NaAlSnS4 (I-4)

This crystal was built from AgAlSnSe4 (I-4) by replacing Se by S, then replacing Ag by Na.

How was it computed?
Our DFT code relaxed the cell in HSE06, with our DFT code's soft PAW datasets, plane waves to 420 eV, Gaussian smearing of 0.02 eV, and energies, forces and stresses corrected to twice the k-points along each axis by r2SCAN's change. A copy was also relaxed with r2SCAN (our DFT code) and r2SCAN+SOC (our DFT code).

Computing times, on virtual CPUs of a shared Intel Xeon server
Method | k-points | One run
HSE06 (our DFT code) | 3×3×3 | 2.3 min on 1 CPU
r2SCAN (our DFT code) | 6×6×6 | 2.1 min on 1 CPU
r2SCAN+SOC (our DFT code) | 6×6×6 | 2.4 min on 2 CPUs
HISS (our DFT code) | 3×3×3 | 2.4 min on 1 CPU
RPA@r2SCAN (VASP) | n/a | not given
One run is the wall time to compute the 7-atom cell from scratch, at fixed geometry with those k-points, plus any analysis of its bands, orbitals and charges, which differs between methods. Semilocal runs correct the energies, forces and stresses of HSE06 (our DFT code) and HISS (our DFT code) for a coarse k-mesh, and a single run's time leaves them out. The RPA's time for a cell covers about twenty starts of its program, on the primitive cell and several k-meshes, which count as one run.

The cell's proportions changed by 27% as it relaxed. The formation energy's elemental references include the S8 molecule. The HSE06 k-mesh is coarse, which can put its gap about 0.05 eV off.

Where are the atoms?
The crystal is tetragonal (I-4). Its primitive cell in extended XYZ format, in Å:
7
Lattice="-3.1454 3.1454 4.6357 3.1454 -3.1454 4.6357 3.1454 3.1454 -4.6357" pbc="T T T"
Al 3.145 0 2.318
S 1.562 -1.257 3.316
S 1.888 1.583 1.32
S 1.583 4.403 -1.32
S 1.257 1.562 5.955
Na 0 0 0
Sn 0 0 4.636

Na has 4 S at 2.80 Å; Al has 4 S at 2.25 Å; Sn has 4 S at 2.40 Å.

What does the calculation predict?
Property | HSE06 | r2SCAN | r2SCAN+SOC
Band gap (eV) | 3.89 | 3.23 | 3.23
Formation energy (eV/atom) | −0.954 | −1.021 | −1.019
Volume per atom (Å³) | 26.21 | 25.89 | 25.87
Harmonic-mean electron mass (m_e) | n/a | 0.488 | n/a
Highest TO phonon at Γ (cm⁻¹) | 459 | 457 | n/a

In HSE06 the gap is direct.

What is known of its stability?
At 0 K, HSE06 finds no imaginary vibration at the zone centre. The RPA's numerical error is about 5 meV per atom in a crystal with a clear gap and 15 in one without, or at times three times that, so it doesn't resolve smaller differences. In RPA@r2SCAN (VASP), at the HSE06 geometry, this crystal's formation energy from the elements is −1.122 eV/atom.